Orthorhombic In3GaSe4 from first principles

In3GaSe4 was derived from In3GaTe4 (Cmmm; itself made from InTe by substitution) by replacing Te by Se.

Structure relaxed by PBEsol in a DFT program. Relaxed separately: the machine-learned potential PET-MAD-S 1.6 and r2SCAN.

Computing times, on virtual CPUs of a shared Intel Xeon (Granite Rapids) server
Method | k-points | One run
PBEsol | 5×5×8 | 76 s on 1 CPU
r2SCAN | 5×5×8 | 88 s on 1 CPU
PET-MAD-S 1.6 | n/a | under 1 s on 1 CPU
One run is the wall time to compute the 8-atom cell from scratch, at fixed geometry with those k-points, plus any analysis of its bands, orbitals and charges, which differs between methods.

The density of states is a broadened average over interpolated bands, and can be 20% or more from the value at the Fermi level itself.

The crystal is orthorhombic, Cmmm (No. 65), with a = 8.137 Å, b = 11.507 Å, c = 4.027 Å. Its sites are Ga 2c (0, 1/2, 1/2); In 4e (1/4, 1/4, 0), 2d (0, 0, 1/2); Se 4g (0.248, 0, 0), 4j (0, 0.2497, 1/2).

Formation energy (eV/atom): PBEsol gives −0.423, PET-MAD-S 1.6 gives −0.518
Volume per atom (Å³): PBEsol gives 23.57, PET-MAD-S 1.6 gives 24.62, r2SCAN gives 24.44
Bulk modulus (GPa): PBEsol gives 53
Density of states at E_F (states/eV per atom): PBEsol gives 0.39, r2SCAN gives 0.35
Shear modulus (GPa): PBEsol gives 18
Debye temperature from elasticity (K): PBEsol gives 196
Highest phonon at Γ (cm⁻¹): PBEsol gives 146, PET-MAD-S 1.6 gives 153, r2SCAN gives 147

It has no band gap in PBEsol, and the states at the Fermi level are mainly Se p and In s.

At 0 K, PBEsol finds no imaginary vibration at the zone centre, though PET-MAD-S 1.6 finds it unstable, with imaginary vibration at the zone centre (down to 56i cm⁻¹).